Relaxed structures: Al4PSbAs2

Biaxial strain was applied to Al4PSbAs2 in the (110) plane. Positive strain is tensile. The atoms and the rest of the lattice relaxed, so that the only stress is the imposed one.

Al4PSbAs2 (I-4), +0.8% biaxial strain in the (110) plane, relaxed in r2SCAN (VASP):
{"group": "C2", "cell": {"a": 8.096, "b": 11.577, "c": 5.761, "beta": 134.64}, "sites": [["Al", "4c", 0.2311, 0.8822, 0.4877], ["Al", "4c", 0.2433, 0.6186, 0.9744], ["As", "2a", 0, 0.4996, 0], ["As", "2b", 0, 0.7496, 0.5], ["P", "2a", 0, 0.9997, 0], ["Sb", "2b", 0, 0.2494, 0.5]]}

Al4PSbAs2 (I-4), +0.8% biaxial strain in the (110) plane, relaxed in PBEsol (VASP):
{"group": "C2", "cell": {"a": 8.09, "b": 11.567, "c": 5.758, "beta": 134.63}, "sites": [["Al", "4c", 0.2308, 0.8824, 0.4871], ["Al", "4c", 0.2436, 0.6185, 0.9745], ["As", "2a", 0, 0.4995, 0], ["As", "2b", 0, 0.7496, 0.5], ["P", "2a", 0, 0.9996, 0], ["Sb", "2b", 0, 0.2494, 0.5]]}

Al4PSbAs2 (I-4), +1.6% biaxial strain in the (110) plane, relaxed in r2SCAN (VASP):
{"group": "C2", "cell": {"a": 8.062, "b": 11.669, "c": 5.772, "beta": 134.29}, "sites": [["Al", "4c", 0.2311, 0.8825, 0.4875], ["Al", "4c", 0.2433, 0.6191, 0.9746], ["As", "2a", 0, 0.4992, 0], ["As", "2b", 0, 0.7493, 0.5], ["P", "2a", 0, 0.9994, 0], ["Sb", "2b", 0, 0.2489, 0.5]]}

Al4PSbAs2 (I-4), +1.6% biaxial strain in the (110) plane, relaxed in PBEsol (VASP):
{"group": "C2", "cell": {"a": 8.052, "b": 11.659, "c": 5.768, "beta": 134.27}, "sites": [["Al", "4c", 0.2308, 0.8828, 0.487], ["Al", "4c", 0.2436, 0.6191, 0.9746], ["As", "2a", 0, 0.4991, 0], ["As", "2b", 0, 0.7492, 0.5], ["P", "2a", 0, 0.9993, 0], ["Sb", "2b", 0, 0.2488, 0.5]]}

Al4PSbAs2 (I-4), +2.4% biaxial strain in the (110) plane, relaxed in r2SCAN (VASP):
{"group": "C2", "cell": {"a": 8.03, "b": 11.761, "c": 5.784, "beta": 133.96}, "sites": [["Al", "4c", 0.2312, 0.8828, 0.4874], ["Al", "4c", 0.2434, 0.6195, 0.9747], ["As", "2a", 0, 0.4989, 0], ["As", "2b", 0, 0.749, 0.5], ["P", "2a", 0, 0.9991, 0], ["Sb", "2b", 0, 0.2485, 0.5]]}

Al4PSbAs2 (I-4), +2.4% biaxial strain in the (110) plane, relaxed in PBEsol (VASP):
{"group": "C2", "cell": {"a": 8.018, "b": 11.751, "c": 5.779, "beta": 133.92}, "sites": [["Al", "4c", 0.2309, 0.883, 0.4868], ["Al", "4c", 0.2437, 0.6195, 0.9747], ["As", "2a", 0, 0.4987, 0], ["As", "2b", 0, 0.7489, 0.5], ["P", "2a", 0, 0.999, 0], ["Sb", "2b", 0, 0.2483, 0.5]]}

Al4PSbAs2 (I-4), +2.4% biaxial strain in the (110) plane, other dimensions held, relaxed in r2SCAN (VASP):
{"group": "C2", "cell": {"a": 8.133, "b": 11.761, "c": 5.82, "beta": 134.32}, "sites": [["Al", "4c", 0.2314, 0.8809, 0.975], ["Al", "4c", 0.2438, 0.6177, 0.5125], ["As", "2a", 0, 0.5007, 0], ["As", "2b", 0, 0.7506, 0.5], ["P", "2a", 0, 0.0005, 0], ["Sb", "2b", 0, 0.251, 0.5]]}

Al4PSbAs2 (I-4), +2.4% biaxial strain in the (110) plane, other dimensions held, relaxed in PBEsol (VASP):
{"group": "C2", "cell": {"a": 8.131, "b": 11.751, "c": 5.819, "beta": 134.32}, "sites": [["Al", "4c", 0.231, 0.8825, 0.4869], ["Al", "4c", 0.2438, 0.619, 0.975], ["As", "2a", 0, 0.4992, 0], ["As", "2b", 0, 0.7493, 0.5], ["P", "2a", 0, 0.9994, 0], ["Sb", "2b", 0, 0.249, 0.5]]}
